Relaxed structures: Rh7Ga

In Rh7Ga, one Ga atom in 4 was replaced by Si, In or Sn. All runs used one cell of 32 atoms, in which the atoms and the lattice relaxed.

Rh7Ga (Fm-3m), relaxed in optB86b-vdW (VASP):
{"group": "Fm-3m", "cell": {"a": 7.607}, "sites": [["Ga", "4b", 0, 0, 0.5], ["Rh", "4a", 0, 0, 0], ["Rh", "24d", 0, 0.25, 0.25]]}

Rh7Ga (Fm-3m), relaxed in SOGGA11 (VASP):
{"group": "Fm-3m", "cell": {"a": 7.647}, "sites": [["Ga", "4b", 0, 0, 0.5], ["Rh", "4a", 0, 0, 0], ["Rh", "24d", 0, 0.25, 0.25]]}

Si substituting for Ga in Rh7Ga (Fm-3m), 1 in 4, relaxed in r2SCAN (our DFT code):
{"group": "Pm-3m", "cell": {"a": 7.587}, "sites": [["Ga", "3d", 0, 0, 0.5], ["Rh", "1a", 0, 0, 0], ["Rh", "3c", 0, 0.5, 0.5], ["Rh", "12i", 0, 0.2502, 0.2502], ["Rh", "12j", 0.2525, 0.2525, 0.5], ["Si", "1b", 0.5, 0.5, 0.5]]}

Si substituting for Ga in Rh7Ga (Fm-3m), 1 in 4, relaxed in PBEsol (our DFT code):
{"group": "Pm-3m", "cell": {"a": 7.551}, "sites": [["Ga", "3d", 0, 0, 0.5], ["Rh", "1a", 0, 0, 0], ["Rh", "3c", 0, 0.5, 0.5], ["Rh", "12i", 0, 0.2501, 0.2501], ["Rh", "12j", 0.2524, 0.2524, 0.5], ["Si", "1b", 0.5, 0.5, 0.5]]}

Si substituting for Ga in Rh7Ga (Fm-3m), 1 in 4, relaxed in SOGGA11 (VASP):
{"group": "Pm-3m", "cell": {"a": 7.634}, "sites": [["Ga", "3d", 0, 0, 0.5], ["Rh", "1a", 0, 0, 0], ["Rh", "3c", 0, 0.5, 0.5], ["Rh", "12i", 0, 0.2501, 0.2501], ["Rh", "12j", 0.253, 0.253, 0.5], ["Si", "1b", 0.5, 0.5, 0.5]]}

Si substituting for Ga in Rh7Ga (Fm-3m), 1 in 4, relaxed in r2SCAN+SOC (our DFT code):
{"group": "Pm-3m", "cell": {"a": 7.588}, "sites": [["Ga", "3d", 0, 0, 0.5], ["Rh", "1a", 0, 0, 0], ["Rh", "3c", 0, 0.5, 0.5], ["Rh", "12i", 0, 0.2502, 0.2502], ["Rh", "12j", 0.2525, 0.2525, 0.5], ["Si", "1b", 0.5, 0.5, 0.5]]}

Si substituting for Ga in Rh7Ga (Fm-3m), 1 in 4, relaxed in HSE06 (our DFT code):
{"group": "Pm-3m", "cell": {"a": 7.549}, "sites": [["Ga", "3d", 0, 0, 0.5], ["Rh", "1a", 0, 0, 0], ["Rh", "3c", 0, 0.5, 0.5], ["Rh", "12i", 0, 0.2501, 0.2501], ["Rh", "12j", 0.2525, 0.2525, 0.5], ["Si", "1b", 0.5, 0.5, 0.5]]}

In substituting for Ga in Rh7Ga (Fm-3m), 1 in 4, relaxed in r2SCAN (our DFT code):
{"group": "Pm-3m", "cell": {"a": 7.626}, "sites": [["Ga", "3d", 0, 0, 0.5], ["In", "1b", 0.5, 0.5, 0.5], ["Rh", "1a", 0, 0, 0], ["Rh", "3c", 0, 0.5, 0.5], ["Rh", "12i", 0, 0.2495, 0.2495], ["Rh", "12j", 0.2454, 0.2454, 0.5]]}

In substituting for Ga in Rh7Ga (Fm-3m), 1 in 4, relaxed in PBEsol (our DFT code):
{"group": "Pm-3m", "cell": {"a": 7.589}, "sites": [["Ga", "3d", 0, 0, 0.5], ["In", "1b", 0.5, 0.5, 0.5], ["Rh", "1a", 0, 0, 0], ["Rh", "3c", 0, 0.5, 0.5], ["Rh", "12i", 0, 0.2495, 0.2495], ["Rh", "12j", 0.2455, 0.2455, 0.5]]}

In substituting for Ga in Rh7Ga (Fm-3m), 1 in 4, relaxed in SOGGA11 (VASP):
{"group": "Pm-3m", "cell": {"a": 7.679}, "sites": [["Ga", "3d", 0, 0, 0.5], ["In", "1b", 0.5, 0.5, 0.5], ["Rh", "1a", 0, 0, 0], ["Rh", "3c", 0, 0.5, 0.5], ["Rh", "12i", 0, 0.2496, 0.2496], ["Rh", "12j", 0.2447, 0.2447, 0.5]]}

In substituting for Ga in Rh7Ga (Fm-3m), 1 in 4, relaxed in r2SCAN+SOC (our DFT code):
{"group": "Pm-3m", "cell": {"a": 7.627}, "sites": [["Ga", "3d", 0, 0, 0.5], ["In", "1b", 0.5, 0.5, 0.5], ["Rh", "1a", 0, 0, 0], ["Rh", "3c", 0, 0.5, 0.5], ["Rh", "12i", 0, 0.2495, 0.2495], ["Rh", "12j", 0.2454, 0.2454, 0.5]]}

In substituting for Ga in Rh7Ga (Fm-3m), 1 in 4, relaxed in HSE06 (our DFT code):
{"group": "Pm-3m", "cell": {"a": 7.589}, "sites": [["Ga", "3d", 0, 0, 0.5], ["In", "1b", 0.5, 0.5, 0.5], ["Rh", "1a", 0, 0, 0], ["Rh", "3c", 0, 0.5, 0.5], ["Rh", "12i", 0, 0.2495, 0.2495], ["Rh", "12j", 0.2456, 0.2456, 0.5]]}

Sn substituting for Ga in Rh7Ga (Fm-3m), 1 in 4, relaxed in r2SCAN (our DFT code):
{"group": "Pm-3m", "cell": {"a": 7.627}, "sites": [["Ga", "3d", 0, 0, 0.5], ["Rh", "1a", 0, 0, 0], ["Rh", "3c", 0, 0.5, 0.5], ["Rh", "12i", 0, 0.2494, 0.2494], ["Rh", "12j", 0.246, 0.246, 0.5], ["Sn", "1b", 0.5, 0.5, 0.5]]}

Sn substituting for Ga in Rh7Ga (Fm-3m), 1 in 4, relaxed in PBEsol (our DFT code):
{"group": "Pm-3m", "cell": {"a": 7.59}, "sites": [["Ga", "3d", 0, 0, 0.5], ["Rh", "1a", 0, 0, 0], ["Rh", "3c", 0, 0.5, 0.5], ["Rh", "12i", 0, 0.2494, 0.2494], ["Rh", "12j", 0.2461, 0.2461, 0.5], ["Sn", "1b", 0.5, 0.5, 0.5]]}

Sn substituting for Ga in Rh7Ga (Fm-3m), 1 in 4, relaxed in optB86b-vdW (VASP):
{"group": "Pm-3m", "cell": {"a": 7.636}, "sites": [["Ga", "3d", 0, 0, 0.5], ["Rh", "1a", 0, 0, 0], ["Rh", "3c", 0, 0.5, 0.5], ["Rh", "12i", 0, 0.2494, 0.2494], ["Rh", "12j", 0.2461, 0.2461, 0.5], ["Sn", "1b", 0.5, 0.5, 0.5]]}

Sn substituting for Ga in Rh7Ga (Fm-3m), 1 in 4, relaxed in SOGGA11 (VASP):
{"group": "Pm-3m", "cell": {"a": 7.678}, "sites": [["Ga", "3d", 0, 0, 0.5], ["Rh", "1a", 0, 0, 0], ["Rh", "3c", 0, 0.5, 0.5], ["Rh", "12i", 0, 0.2495, 0.2495], ["Rh", "12j", 0.2459, 0.2459, 0.5], ["Sn", "1b", 0.5, 0.5, 0.5]]}

Sn substituting for Ga in Rh7Ga (Fm-3m), 1 in 4, relaxed in r2SCAN+SOC (our DFT code):
{"group": "Pm-3m", "cell": {"a": 7.628}, "sites": [["Ga", "3d", 0, 0, 0.5], ["Rh", "1a", 0, 0, 0], ["Rh", "3c", 0, 0.5, 0.5], ["Rh", "12i", 0, 0.2494, 0.2494], ["Rh", "12j", 0.2461, 0.2461, 0.5], ["Sn", "1b", 0.5, 0.5, 0.5]]}

Sn substituting for Ga in Rh7Ga (Fm-3m), 1 in 4, relaxed in HSE06 (our DFT code):
{"group": "Pm-3m", "cell": {"a": 7.589}, "sites": [["Ga", "3d", 0, 0, 0.5], ["Rh", "1a", 0, 0, 0], ["Rh", "3c", 0, 0.5, 0.5], ["Rh", "12i", 0, 0.2494, 0.2494], ["Rh", "12j", 0.2463, 0.2463, 0.5], ["Sn", "1b", 0.5, 0.5, 0.5]]}
